Relaxed structures: Mo3SnTe8

Shear strain was applied to Mo3SnTe8 between [100] and [001]. The strain is the decrease of the right angle between them, in hundredths of a radian. Indices refer to the conventional cell of the ordered crystal (Pmm2). Only the atoms relaxed in the strained cells.

Mo3SnTe8 (Pmm2), +2.25% shear strain between [100] and [001], relaxed in rev-vdW-DF2 (VASP):
{"group": "Pm", "cell": {"a": 3.512, "b": 15.239, "c": 6.09, "beta": 91.29}, "sites": [["Mo", "1a", 0.9943, 0, 0.9465], ["Mo", "1b", 0.0043, 0.5, 0.1358], ["Mo", "1b", 0.5041, 0.5, 0.6416], ["Sn", "1a", 0.5024, 0, 0.3133], ["Te", "2c", 0.0072, 0.3792, 0.8046], ["Te", "2c", 0.4858, 0.1137, 0.7163], ["Te", "2c", 0.5075, 0.3813, 0.3068], ["Te", "2c", 0.9969, 0.1659, 0.1537]]}

Mo3SnTe8 (Pmm2), +4.5% shear strain between [100] and [001], relaxed in rev-vdW-DF2 (VASP):
{"group": "Pm", "cell": {"a": 3.513, "b": 15.239, "c": 6.091, "beta": 92.58}, "sites": [["Mo", "1a", 0.9888, 0, 0.9457], ["Mo", "1b", 0.0081, 0.5, 0.1363], ["Mo", "1b", 0.5075, 0.5, 0.642], ["Sn", "1a", 0.5055, 0, 0.3127], ["Te", "2c", 0.0139, 0.3793, 0.8053], ["Te", "2c", 0.4718, 0.1138, 0.716], ["Te", "2c", 0.5145, 0.3813, 0.3073], ["Te", "2c", 0.9947, 0.1657, 0.1531]]}

Mo3SnTe8 (Pmm2), +6.75% shear strain between [100] and [001], relaxed in rev-vdW-DF2 (VASP):
{"group": "Pm", "cell": {"a": 3.514, "b": 15.239, "c": 6.093, "beta": 93.87}, "sites": [["Mo", "1a", 0.9797, 0, 0.9448], ["Mo", "1b", 0.015, 0.5, 0.1367], ["Mo", "1b", 0.5142, 0.5, 0.6421], ["Sn", "1a", 0.5055, 0, 0.3123], ["Te", "2c", 0.0238, 0.3794, 0.8059], ["Te", "2c", 0.4544, 0.1139, 0.716], ["Te", "2c", 0.5247, 0.3813, 0.3078], ["Te", "2c", 0.99, 0.1655, 0.1524]]}
